Relaxed structures: Ag5PO4Se

In Ag5PO4Se, every P atom was replaced by N or Sb. Each began in the structure of Ag5PO4Se, and the atoms and the lattice relaxed within its symmetry.

Ag5PO4Se (P4/nmm), relaxed in r2SCAN (VASP):
{"group": "P4/nmm", "origin": 2, "cell": {"a": 6.869, "c": 7.283}, "sites": [["Ag", "2c", 0.25, 0.25, 0.9693], ["Ag", "8j", 0.0322, 0.0322, 0.6943], ["O", "8i", 0.0658, 0.75, 0.8776], ["P", "2a", 0.25, 0.75, 0], ["Se", "2c", 0.25, 0.25, 0.4912]]}

Ag5PO4Se (P4/nmm), relaxed in PBEsol (VASP):
{"group": "P4/nmm", "origin": 2, "cell": {"a": 6.786, "c": 7.211}, "sites": [["Ag", "2c", 0.25, 0.25, 0.9635], ["Ag", "8j", 0.0333, 0.0333, 0.6916], ["O", "8i", 0.062, 0.75, 0.8753], ["P", "2a", 0.25, 0.75, 0], ["Se", "2c", 0.25, 0.25, 0.4856]]}

Ag5PO4Se (P4/nmm), relaxed in mBEEF (VASP):
{"group": "P4/nmm", "origin": 2, "cell": {"a": 6.981, "c": 7.336}, "sites": [["Ag", "2c", 0.25, 0.25, 0.971], ["Ag", "8j", 0.033, 0.033, 0.6967], ["O", "8i", 0.0695, 0.75, 0.8788], ["P", "2a", 0.25, 0.75, 0], ["Se", "2c", 0.25, 0.25, 0.5085]]}

Ag5NO4Se (P4/nmm), relaxed in PBEsol (VASP):
{"group": "P4/nmm", "origin": 2, "cell": {"a": 6.647, "c": 7.063}, "sites": [["Ag", "2c", 0.25, 0.25, 0.9696], ["Ag", "8j", 0.0337, 0.0337, 0.6944], ["N", "2a", 0.25, 0.75, 0], ["O", "8i", 0.0789, 0.75, 0.8867], ["Se", "2c", 0.25, 0.25, 0.4676]]}

Ag5NO4Se (P4/nmm), relaxed in mBEEF (VASP):
{"group": "P4/nmm", "origin": 2, "cell": {"a": 6.83, "c": 7.199}, "sites": [["Ag", "2c", 0.25, 0.25, 0.9741], ["Ag", "8j", 0.035, 0.035, 0.6984], ["N", "2a", 0.25, 0.75, 0], ["O", "8i", 0.0833, 0.75, 0.8885], ["Se", "2c", 0.25, 0.25, 0.4861]]}

Ag5SbO4Se (P4/nmm), relaxed in PBEsol (VASP):
{"group": "P4/nmm", "origin": 2, "cell": {"a": 7.149, "c": 7.163}, "sites": [["Ag", "2c", 0.25, 0.25, 0.9746], ["Ag", "8j", 0.039, 0.039, 0.6952], ["O", "8i", 0.0335, 0.75, 0.8437], ["Sb", "2a", 0.25, 0.75, 0], ["Se", "2c", 0.25, 0.25, 0.5066]]}

Ag5SbO4Se (P4/nmm), relaxed in mBEEF (VASP):
{"group": "P4/nmm", "origin": 2, "cell": {"a": 7.363, "c": 7.404}, "sites": [["Ag", "2c", 0.25, 0.25, 0.9827], ["Ag", "8j", 0.0398, 0.0398, 0.7055], ["O", "8i", 0.042, 0.75, 0.8499], ["Sb", "2a", 0.25, 0.75, 0], ["Se", "2c", 0.25, 0.25, 0.5363]]}

Ag5SbO4Se (P4/nmm), held on the lattice of Ag5PO4Se, relaxed in r2SCAN (VASP):
{"group": "P4/nmm", "origin": 2, "cell": {"a": 6.872, "c": 7.283}, "sites": [["Ag", "2c", 0.25, 0.25, 0.9635], ["Ag", "8j", 0.0372, 0.0372, 0.686], ["O", "8i", 0.0314, 0.75, 0.8458], ["Sb", "2a", 0.25, 0.75, 0], ["Se", "2c", 0.25, 0.25, 0.4881]]}

Ag5SbO4Se (P4/nmm), held on the lattice of Ag5PO4Se, relaxed in PBEsol (VASP):
{"group": "P4/nmm", "origin": 2, "cell": {"a": 6.789, "c": 7.207}, "sites": [["Ag", "2c", 0.25, 0.25, 0.9624], ["Ag", "8j", 0.0388, 0.0388, 0.6847], ["O", "8i", 0.0279, 0.75, 0.8417], ["Sb", "2a", 0.25, 0.75, 0], ["Se", "2c", 0.25, 0.25, 0.4815]]}

Ag5SbO4Se (P4/nmm), held on the lattice of Ag5PO4Se, relaxed in mBEEF (VASP):
{"group": "P4/nmm", "origin": 2, "cell": {"a": 6.983, "c": 7.336}, "sites": [["Ag", "2c", 0.25, 0.25, 0.9668], ["Ag", "8j", 0.0382, 0.0382, 0.6883], ["O", "8i", 0.0351, 0.75, 0.8465], ["Sb", "2a", 0.25, 0.75, 0], ["Se", "2c", 0.25, 0.25, 0.5028]]}
